Rb2K2AuICl2 (P2/m)

Rb2K2AuICl2 was derived from Rb4AuICl2 (P2/m) by replacing 50% of the Rb by K in an ordered pattern.

The geometry is from r2SCAN (our DFT code, 500 eV cutoff) under symmetry constraints. Single-point runs followed with the hybrid DD-RSH-CAM (our DFT code). Values from PBEsol (our DFT code) and the machine-learned potential MACE-MPA-0 follow a separate relaxation.

Computing times, on virtual CPUs of a shared AMD EPYC server
Method | k-points | One run
r2SCAN (our DFT code) | 3×6×3 | 61 s on 1 CPU
PBEsol (our DFT code) | 3×6×3 | 38 s on 1 CPU
r2SCAN+SOC (our DFT code) | 3×6×3 | 67 s on 2 CPUs
HSE06 (VASP) | 2×3×2 | not given
DD-RSH-CAM (our DFT code) | 2×3×2 | 75 s on 1 CPU
MACE-MPA-0 | n/a | under 1 s on 1 CPU
One run is the wall time to compute the 8-atom cell from scratch, at fixed geometry with those k-points, plus any analysis of its bands, orbitals and charges, which differs between methods. One run of DD-RSH-CAM (our DFT code) leaves out the run for its permittivity.

Spin-orbit coupling is left out of the properties listed below, though the crystal holds I. The formation energy's elemental references include the I2 molecule. DD-RSH-CAM is a range-separated dielectric-dependent hybrid on PBE, with full exact exchange at short range and a share 1/ε∞ at long range. Its range is here the published mean, and isn't fitted. By the cell's electronic permittivity in r2SCAN, 1/ε∞ is 36.8%.

Band gap (eV): r2SCAN gives 3.41, PBEsol gives 3.06, DD-RSH-CAM gives 4.59
Formation energy (eV/atom): r2SCAN gives −1.611, PBEsol gives −1.393, MACE-MPA-0 gives −1.482
Volume per atom (Å³): r2SCAN gives 38.76, PBEsol gives 37.50, MACE-MPA-0 gives 39.74
Mean static permittivity: r2SCAN gives 5.9, PBEsol gives 6.5
Bulk modulus (GPa): PBEsol gives 14, MACE-MPA-0 gives 14
Harmonic-mean electron mass (m_e): r2SCAN gives 0.617, PBEsol gives 0.603

In r2SCAN the gap is nearly direct; the valence edge is mainly Au s.

At 0 K, r2SCAN finds no imaginary vibration at the zone centre. Its r2SCAN energy of mixing from Rb4AuICl2 and K4AuICl2 in the P2/m structure is +11 meV/atom.

data_Rb2K2AuICl2
_symmetry_space_group_name_H-M 'P2/m'
_symmetry_Int_Tables_number 10
_cell_length_a 8.217
_cell_length_b 4.776
_cell_length_c 8.334
_cell_angle_alpha 90
_cell_angle_beta 108.55
_cell_angle_gamma 90
loop_
_atom_site_label
_atom_site_fract_x
_atom_site_fract_y
_atom_site_fract_z
Cl1 0 0.5 0.5
Cl2 0.5 0 0.5
Rb1 0.2341 0 0.7245
K1 0.2524 0.5 0.2708
I1 0.5 0.5 0
Au1 0 0 0